Crystal record: Sr2Br3Cl (P-4m2)

Sr2Br3Cl was modelled from SrCl2 (Fm-3m) by replacing 75% of the Cl by Br in an ordered pattern.

How was it computed?
Structure relaxed by r2SCAN in the program VASP. Relaxed separately: PBEsol (VASP).

Computing times, on virtual CPUs of a shared Intel Xeon server
Method | k-points | One run
r2SCAN (VASP) | 6×6×4 | not given
PBEsol (VASP) | 6×6×4 | not given
HSE06 (Quantum ESPRESSO) | 3×3×2 | 4.4 min on 2 CPUs
HSE06+BSE (VASP) | 5×5×4 | not given
One run is the wall time to compute the 6-atom cell from scratch, at fixed geometry with those k-points, plus any analysis of its bands, orbitals and charges, which differs between methods. The time of a method with +BSE in its name includes its semilocal bands and screening, but not the run whose gap it borrows.

The formation energy's elemental references include the Br2 molecule. The thermal expansion is from quasi-harmonic theory to first order, for the perfect crystal. Against 74 measured crystals, r2SCAN's mean coefficient was typically 10% off, and one time in ten 30% or more. PBEsol's was no worse, at 9% and 21%. The phonons were computed in supercells, with k-meshes of their own. The learned potential's expansion is only a rough guide: typically 10% off PBEsol's, and at times a third or more.

Where are the atoms?
The crystal is tetragonal (P-4m2). Its primitive cell in fractional coordinates:
a, b, c = 5.169, 5.169, 7.311 Å; α, β, γ = 90°, 90°, 90°
Br 0.5 0 0.75
Br 0 0.5 0.25
Br 0.5 0 0.25
Cl 0 0.5 0.75
Sr 0 0 0.9938
Sr 0.5 0.5 0.5062

What does the calculation predict?
Property | Method and value
Band gap (eV) | r2SCAN gives 4.94, PBEsol gives 4.23
Formation energy (eV/atom) | r2SCAN gives −2.599, PBEsol gives −2.341
Volume per atom (Å³) | r2SCAN gives 32.56, PBEsol gives 31.35
Mean linear thermal expansion coefficient at 300 K (10⁻⁶/K) | r2SCAN gives 25.3, PBEsol gives 25.5

In r2SCAN the gap is indirect; the valence edge is mainly Br p; the conduction edge is mainly Br s and Sr s. M11-L in the program VASP has no result, as it failed a test of convergence. Excitons were added by the Bethe-Salpeter equation (HSE06+BSE, in VASP), on PBEsol bands moved rigidly to the gap of HSE06. The equation's k-mesh and limited bands can put its refractive index 5% off, or 10% near the absorption edge. HSE06's gap is often 1 to 3 eV too narrow in a wide-gap crystal, and about 1 eV in a thin film, which puts the excitons too low by as much, and an index up to 15% too high. In HSE06+BSE, the mean refractive index at 589 nm is 1.98.

What is known of its stability?
At 0 K, r2SCAN finds no imaginary vibration at the zone centre. Its r2SCAN energy of mixing from SrCl2 and SrBr2 in the Fm-3m structure is +11 meV/atom.